Relaxed structures: NbSSe

The amount of P in a sheet of NbSSe was varied, by putting it in place of one Se atom in cells of 36, 21 and 12 atoms. In each cell the atoms and the in-plane lattice relaxed.

A sheet of NbSSe, relaxed in WC (GPAW):
3
Lattice="3.3671 0 0 -1.6835 2.916 0 0 0 16.2895" pbc="T T F"
Se 0 1.944 6.526
Nb 1.684 0.972 8.251
S 0 1.944 9.746

P substituting for Se in a sheet of NbSSe, 8.33% P, relaxed in r2SCAN (VASP) (doubtful: the cells may differ in a second way, such as a distortion that only some of them made, so their differences needn't come from the stated change):
36
Lattice="0 11.8439 0 -10.2571 -5.922 0 0 0 16.2895" pbc="T T F"
Se -5.124 -0.985 6.547
Se -6.838 1.974 6.469
Se -5.133 4.937 6.547
Se -3.419 7.896 6.469
Se 0 7.891 6.547
Se -6.849 -3.938 6.552
Se -8.545 -1.001 6.552
Se -3.408 1.984 6.552
Se -8.561 4.94 6.552
Se -1.712 4.921 6.552
Se -1.696 10.862 6.552
P 0 1.974 6.658
Nb -8.633 -4.886 8.243
Nb -8.484 1.014 8.228
Nb -5.184 1.029 8.228
Nb -1.624 1.036 8.243
Nb 0 3.849 8.243
Nb -6.847 3.879 8.228
Nb -1.774 6.936 8.228
Nb -5.073 6.951 8.228
Nb -3.41 9.801 8.228
Nb -6.834 -1.972 8.275
Nb -3.423 3.95 8.275
Nb 0 9.865 8.275
S -8.554 -0.978 9.717
S -5.09 -0.965 9.702
S -1.72 -0.986 9.717
S -3.424 1.964 9.717
S -8.537 4.936 9.717
S -1.703 4.944 9.717
S -5.168 4.957 9.702
S -6.834 7.886 9.717
S 0 7.851 9.702
S -6.838 1.974 9.769
S -3.419 7.896 9.769
S 0 1.974 9.866

P substituting for Se in a sheet of NbSSe, 8.33% P, relaxed in PBEsol (Quantum ESPRESSO):
36
Lattice="0 11.625 0 -10.0675 -5.8125 0 0 0 16.2895" pbc="T T F"
Se -8.402 -0.971 6.514
Se -5.06 -0.984 6.527
Se -1.682 -0.956 6.514
Se -6.712 1.937 6.521
Se -3.347 1.928 6.514
Se -5.008 4.829 6.527
Se -1.665 4.841 6.514
Se -8.385 4.856 6.514
Se -6.72 7.74 6.514
Se -3.356 7.75 6.521
Se 0 7.78 6.527
P 0 1.937 6.634
Nb -8.458 -4.804 8.246
Nb -6.785 -1.98 8.249
Nb -3.363 -1.93 8.242
Nb -8.399 0.971 8.242
Nb -5.031 0.959 8.242
Nb -1.609 1.008 8.246
Nb -3.282 3.832 8.249
Nb 0 3.795 8.246
Nb -6.705 3.882 8.242
Nb -5.036 6.772 8.242
Nb -1.668 6.784 8.242
Nb 0 9.773 8.249
S -5.067 -0.988 9.725
S -6.712 1.937 9.732
S -5 4.824 9.725
S -3.356 7.75 9.732
S 0 7.789 9.725
S -8.406 -0.951 9.753
S -1.702 -0.963 9.753
S -3.363 1.914 9.753
S -8.366 4.849 9.753
S -1.661 4.862 9.753
S -6.704 7.726 9.753
S 0 1.937 9.854

P substituting for Se in a sheet of NbSSe, 14.3% P, relaxed in r2SCAN (VASP) (doubtful: the cells may differ in a second way, such as a distortion that only some of them made, so their differences needn't come from the stated change):
21
Lattice="6.8257 5.9112 0 -8.5321 2.9556 0 0 0 16.2895" pbc="T T F"
Se -3.396 1.966 6.517
Se 1.695 4.914 6.517
Se -0.005 7.898 6.517
P 0 1.97 6.609
Se -5.089 4.9 6.55
Se 5.081 4.913 6.55
Se -1.699 4.965 6.55
Nb -1.595 1.039 8.222
Nb -0.01 3.817 8.222
Nb -6.928 4.011 8.222
Nb 1.706 6.896 8.22
Nb -3.327 3.892 8.265
Nb 3.328 3.891 8.265
Nb -1.707 6.995 8.265
S -3.419 1.929 9.72
S -5.083 4.884 9.718
S 5.065 4.916 9.718
S -1.688 4.978 9.718
S 1.674 4.952 9.72
S 0.039 7.897 9.72
S 0 1.97 9.859

P substituting for Se in a sheet of NbSSe, 14.3% P, relaxed in PBEsol (Quantum ESPRESSO):
21
Lattice="6.7032 5.8052 0 -8.379 2.9026 0 0 0 16.2895" pbc="T T F"
Se -3.334 1.936 6.501
Se -5.01 4.821 6.53
Se 1.668 4.821 6.501
Se 5.004 4.832 6.53
Se -1.669 4.861 6.53
Se -0.01 7.755 6.501
P 0 1.935 6.615
Nb -1.607 1.004 8.235
Nb -0.003 3.792 8.235
Nb -6.769 3.911 8.235
Nb 1.676 6.773 8.219
Nb -3.279 3.833 8.255
Nb 3.283 3.826 8.255
Nb -1.68 6.854 8.255
S -3.359 1.906 9.74
S -5.002 4.803 9.734
S 4.985 4.833 9.734
S -1.658 4.877 9.734
S 1.655 4.859 9.74
S 0.029 7.748 9.74
S 0 1.935 9.844

P substituting for Se in a sheet of NbSSe, 25% P, relaxed in r2SCAN (VASP):
12
Lattice="6.8316 0 0 -3.4158 5.9163 0 0 0 16.2895" pbc="T T F"
Se 3.416 1.985 6.529
Se -1.719 4.924 6.529
Se 1.719 4.924 6.529
P 0 1.972 6.652
Nb 1.638 1.027 8.213
Nb 5.194 1.027 8.213
Nb 0 3.863 8.213
Nb 3.416 3.944 8.267
S 3.416 1.966 9.707
S -1.702 4.934 9.707
S 1.702 4.934 9.707
S 0 1.972 9.828

P substituting for Se in a sheet of NbSSe, 25% P, relaxed in PBEsol (Quantum ESPRESSO):
12
Lattice="6.702 0 0 -3.351 5.8041 0 0 0 16.2895" pbc="T T F"
Se 3.351 1.949 6.501
Se -1.688 4.83 6.501
Se 1.688 4.83 6.501
P 0 1.935 6.672
Nb 1.639 0.989 8.221
Nb 5.064 0.989 8.221
Nb 0 3.827 8.221
Nb 3.351 3.869 8.238
S 3.351 1.938 9.734
S -1.678 4.835 9.734
S 1.678 4.835 9.734
S 0 1.935 9.817

P substituting for Se in a sheet of NbSSe, 25% P, relaxed in WC (GPAW):
12
Lattice="6.7138 0 0 -3.3569 5.8143 0 0 0 16.2895" pbc="T T F"
Se 3.357 1.95 6.503
Se -1.689 4.839 6.503
Se 1.689 4.839 6.503
P 0 1.938 6.662
Nb 1.638 0.992 8.224
Nb 5.076 0.992 8.224
Nb 0 3.83 8.224
Nb 3.357 3.876 8.24
S 3.357 1.939 9.73
S -1.679 4.845 9.73
S 1.679 4.845 9.73
S 0 1.938 9.821

P substituting for Se in a sheet of NbSSe, 25% P, relaxed in SCAN (GPAW):
12
Lattice="6.8148 0 0 -3.4074 5.9017 0 0 0 16.2895" pbc="T T F"
Se 3.407 1.981 6.537
Se -1.715 4.911 6.537
Se 1.715 4.911 6.537
P 0 1.967 6.636
Nb 1.626 1.028 8.214
Nb 5.189 1.028 8.214
Nb 0 3.845 8.214
Nb 3.407 3.935 8.267
S 3.407 1.957 9.702
S -1.695 4.923 9.702
S 1.695 4.923 9.702
S 0 1.967 9.831
